Relaxed structures: Nb2AsP

The amount of Ge in Nb2AsP was varied, by putting it in place of one As atom in cells of 36 and 20 atoms. In each cell the atoms and the lattice relaxed.

Ge substituting for As in Nb2AsP (Imm2), 11.1% Ge, relaxed in PBEsol (VASP):
{"group": "Imm2", "cell": {"a": 10.066, "b": 10.226, "c": 11.435}, "sites": [["As", "4c", 0.168, 0, 0.166], ["As", "4d", 0, 0.1669, 0.6658], ["As", "8e", 0.1663, 0.3335, 0.1658], ["Ge", "2b", 0, 0.5, 0.6663], ["Nb", "2a", 0, 0, 0.8375], ["Nb", "2b", 0, 0.5, 0.079], ["Nb", "4c", 0.1664, 0.5, 0.3379], ["Nb", "4c", 0.1667, 0, 0.5792], ["Nb", "4d", 0, 0.1661, 0.0795], ["Nb", "4d", 0, 0.3325, 0.8385], ["Nb", "8e", 0.1667, 0.1667, 0.3378], ["Nb", "8e", 0.1673, 0.3324, 0.5793], ["P", "2a", 0, 0, 0.4153], ["P", "4c", 0.1661, 0.5, 0.9143], ["P", "4d", 0, 0.3337, 0.4165], ["P", "8e", 0.1667, 0.1662, 0.9155]]}

Ge substituting for As in Nb2AsP (Imm2), 20% Ge, relaxed in PBEsol (VASP):
20
Lattice="-3.4197 -6.6954 0 6.8387 -3.3473 0 -1.7095 5.0214 5.7161" pbc="T T T"
Nb 1.709 -8.372 0.049
Nb -1.71 -5.022 0.049
Nb 1.71 -5.018 0.049
Nb 5.122 -5.024 0.058
Nb 1.716 -1.671 0.058
P 0.01 -6.691 0.949
P 3.409 -6.699 0.949
P -0.001 -3.338 0.928
P 3.419 -3.347 0.936
P 0.001 -0.01 0.928
Nb -0.011 -5.014 2.812
Nb 3.431 -5.013 2.811
Nb 0 -1.674 2.814
Nb 3.407 -1.682 2.811
Nb 0.011 1.666 2.812
As 1.708 -3.363 3.8
As -1.716 -3.345 3.804
As -1.709 0.015 3.8
As 1.715 -0.003 3.804
Ge 5.129 0 3.807
